Relaxed structures: GaB3As3Sb

In GaB3As3Sb, every Sb atom was replaced by P or Bi. Each began in the structure of GaB3As3Sb, and the atoms and the lattice relaxed within its symmetry.

GaB3As3Sb (P3m1), relaxed in BLYP (VASP):
{"group": "P3m1", "cell": {"a": 3.694, "c": 12.343}, "sites": [["As", "1b", "1/3", "2/3", 0.1846], ["As", "1b", "1/3", "2/3", 0.7015], ["As", "1c", "2/3", "1/3", 0.4126], ["B", "1b", "1/3", "2/3", 0.0121], ["B", "1c", "2/3", "1/3", 0.2407], ["B", "1c", "2/3", "1/3", 0.7564], ["Ga", "1b", "1/3", "2/3", 0.4977], ["Sb", "1c", "2/3", "1/3", 0.9464]]}

GaB3As3Sb (P3m1), relaxed in MS1 (VASP):
{"group": "P3m1", "cell": {"a": 3.605, "c": 12.077}, "sites": [["As", "1b", "1/3", "2/3", 0.1854], ["As", "1b", "1/3", "2/3", 0.7009], ["As", "1c", "2/3", "1/3", 0.4133], ["B", "1b", "1/3", "2/3", 0.0127], ["B", "1c", "2/3", "1/3", 0.2406], ["B", "1c", "2/3", "1/3", 0.755], ["Ga", "1b", "1/3", "2/3", 0.4983], ["Sb", "1c", "2/3", "1/3", 0.9457]]}

GaB3As3Sb (P3m1), relaxed in B3LYP (VASP):
{"group": "P3m1", "cell": {"a": 3.645, "c": 12.187}, "sites": [["As", "1b", "1/3", "2/3", 0.1848], ["As", "1b", "1/3", "2/3", 0.7013], ["As", "1c", "2/3", "1/3", 0.4129], ["B", "1b", "1/3", "2/3", 0.0121], ["B", "1c", "2/3", "1/3", 0.2406], ["B", "1c", "2/3", "1/3", 0.756], ["Ga", "1b", "1/3", "2/3", 0.498], ["Sb", "1c", "2/3", "1/3", 0.9462]]}

GaB3As3Sb (P3m1), relaxed in LDA (CP2K):
{"group": "P3m1", "cell": {"a": 3.56, "c": 11.94}, "sites": [["As", "1b", "1/3", "2/3", 0.1849], ["As", "1b", "1/3", "2/3", 0.7018], ["As", "1c", "2/3", "1/3", 0.4123], ["B", "1b", "1/3", "2/3", 0.0119], ["B", "1c", "2/3", "1/3", 0.24], ["B", "1c", "2/3", "1/3", 0.7556], ["Ga", "1b", "1/3", "2/3", 0.4996], ["Sb", "1c", "2/3", "1/3", 0.9458]]}

GaB3As3P (P3m1), relaxed in r2SCAN (our DFT code):
{"group": "P3m1", "cell": {"a": 3.46, "c": 11.693}, "sites": [["As", "1b", "1/3", "2/3", 0.1755], ["As", "1b", "1/3", "2/3", 0.7137], ["As", "1c", "2/3", "1/3", 0.4105], ["B", "1b", "1/3", "2/3", 0.9958], ["B", "1c", "2/3", "1/3", 0.2335], ["B", "1c", "2/3", "1/3", 0.7729], ["Ga", "1b", "1/3", "2/3", 0.5072], ["P", "1c", "2/3", "1/3", 0.9428]]}

GaB3As3P (P3m1), relaxed in PBEsol (our DFT code):
{"group": "P3m1", "cell": {"a": 3.438, "c": 11.669}, "sites": [["As", "1b", "1/3", "2/3", 0.1743], ["As", "1b", "1/3", "2/3", 0.7158], ["As", "1c", "2/3", "1/3", 0.4087], ["B", "1b", "1/3", "2/3", 0.9948], ["B", "1c", "2/3", "1/3", 0.2319], ["B", "1c", "2/3", "1/3", 0.7739], ["Ga", "1b", "1/3", "2/3", 0.5092], ["P", "1c", "2/3", "1/3", 0.9435]]}

GaB3As3P (P3m1), relaxed in SCAN (GPAW):
{"group": "P3m1", "cell": {"a": 3.453, "c": 11.703}, "sites": [["As", "1b", "1/3", "2/3", 0.1747], ["As", "1b", "1/3", "2/3", 0.7151], ["As", "1c", "2/3", "1/3", 0.4091], ["B", "1b", "1/3", "2/3", 0.9953], ["B", "1c", "2/3", "1/3", 0.2325], ["B", "1c", "2/3", "1/3", 0.774], ["Ga", "1b", "1/3", "2/3", 0.5082], ["P", "1c", "2/3", "1/3", 0.9432]]}

GaB3As3P (P3m1), relaxed in MS1 (VASP):
{"group": "P3m1", "cell": {"a": 3.459, "c": 11.699}, "sites": [["As", "1b", "1/3", "2/3", 0.1758], ["As", "1b", "1/3", "2/3", 0.7138], ["As", "1c", "2/3", "1/3", 0.4108], ["B", "1b", "1/3", "2/3", 0.9956], ["B", "1c", "2/3", "1/3", 0.2334], ["B", "1c", "2/3", "1/3", 0.7734], ["Ga", "1b", "1/3", "2/3", 0.5064], ["P", "1c", "2/3", "1/3", 0.9428]]}

GaB3As3P (P3m1), relaxed in HSE06 (our DFT code):
{"group": "P3m1", "cell": {"a": 3.454, "c": 11.68}, "sites": [["As", "1b", "1/3", "2/3", 0.1755], ["As", "1b", "1/3", "2/3", 0.7143], ["As", "1c", "2/3", "1/3", 0.4098], ["B", "1b", "1/3", "2/3", 0.996], ["B", "1c", "2/3", "1/3", 0.233], ["B", "1c", "2/3", "1/3", 0.7733], ["Ga", "1b", "1/3", "2/3", 0.5069], ["P", "1c", "2/3", "1/3", 0.9431]]}

GaB3As3Bi (P3m1), relaxed in PBEsol (our DFT code):
{"group": "P3m1", "cell": {"a": 3.624, "c": 12.166}, "sites": [["As", "1b", "1/3", "2/3", 0.1881], ["As", "1b", "1/3", "2/3", 0.698], ["As", "1c", "2/3", "1/3", 0.4126], ["B", "1b", "1/3", "2/3", 0.019], ["B", "1c", "2/3", "1/3", 0.2422], ["B", "1c", "2/3", "1/3", 0.7492], ["Bi", "1c", "2/3", "1/3", 0.9453], ["Ga", "1b", "1/3", "2/3", 0.4974]]}

GaB3As3Bi (P3m1), relaxed in BLYP (VASP):
{"group": "P3m1", "cell": {"a": 3.75, "c": 12.512}, "sites": [["As", "1b", "1/3", "2/3", 0.188], ["As", "1b", "1/3", "2/3", 0.697], ["As", "1c", "2/3", "1/3", 0.4131], ["B", "1b", "1/3", "2/3", 0.0197], ["B", "1c", "2/3", "1/3", 0.2434], ["B", "1c", "2/3", "1/3", 0.7491], ["Bi", "1c", "2/3", "1/3", 0.9466], ["Ga", "1b", "1/3", "2/3", 0.495]]}

GaB3As3Bi (P3m1), relaxed in MS1 (VASP):
{"group": "P3m1", "cell": {"a": 3.64, "c": 12.203}, "sites": [["As", "1b", "1/3", "2/3", 0.188], ["As", "1b", "1/3", "2/3", 0.6975], ["As", "1c", "2/3", "1/3", 0.4139], ["B", "1b", "1/3", "2/3", 0.0185], ["B", "1c", "2/3", "1/3", 0.2425], ["B", "1c", "2/3", "1/3", 0.749], ["Bi", "1c", "2/3", "1/3", 0.9453], ["Ga", "1b", "1/3", "2/3", 0.4973]]}

GaB3As3Bi (P3m1), relaxed in HSE06 (our DFT code):
{"group": "P3m1", "cell": {"a": 3.633, "c": 12.173}, "sites": [["As", "1b", "1/3", "2/3", 0.1877], ["As", "1b", "1/3", "2/3", 0.6983], ["As", "1c", "2/3", "1/3", 0.4128], ["B", "1b", "1/3", "2/3", 0.0181], ["B", "1c", "2/3", "1/3", 0.242], ["B", "1c", "2/3", "1/3", 0.7502], ["Bi", "1c", "2/3", "1/3", 0.9459], ["Ga", "1b", "1/3", "2/3", 0.4969]]}

GaB3As3Bi (P3m1), relaxed in B3LYP (VASP):
{"group": "P3m1", "cell": {"a": 3.688, "c": 12.328}, "sites": [["As", "1b", "1/3", "2/3", 0.1877], ["As", "1b", "1/3", "2/3", 0.6973], ["As", "1c", "2/3", "1/3", 0.4135], ["B", "1b", "1/3", "2/3", 0.0183], ["B", "1c", "2/3", "1/3", 0.2429], ["B", "1c", "2/3", "1/3", 0.7503], ["Bi", "1c", "2/3", "1/3", 0.9465], ["Ga", "1b", "1/3", "2/3", 0.4956]]}

GaB3As3Bi (P3m1), relaxed in LDA (CP2K):
{"group": "P3m1", "cell": {"a": 3.601, "c": 12.06}, "sites": [["As", "1b", "1/3", "2/3", 0.1878], ["As", "1b", "1/3", "2/3", 0.6981], ["As", "1c", "2/3", "1/3", 0.413], ["B", "1b", "1/3", "2/3", 0.0178], ["B", "1c", "2/3", "1/3", 0.242], ["B", "1c", "2/3", "1/3", 0.75], ["Bi", "1c", "2/3", "1/3", 0.9458], ["Ga", "1b", "1/3", "2/3", 0.4974]]}
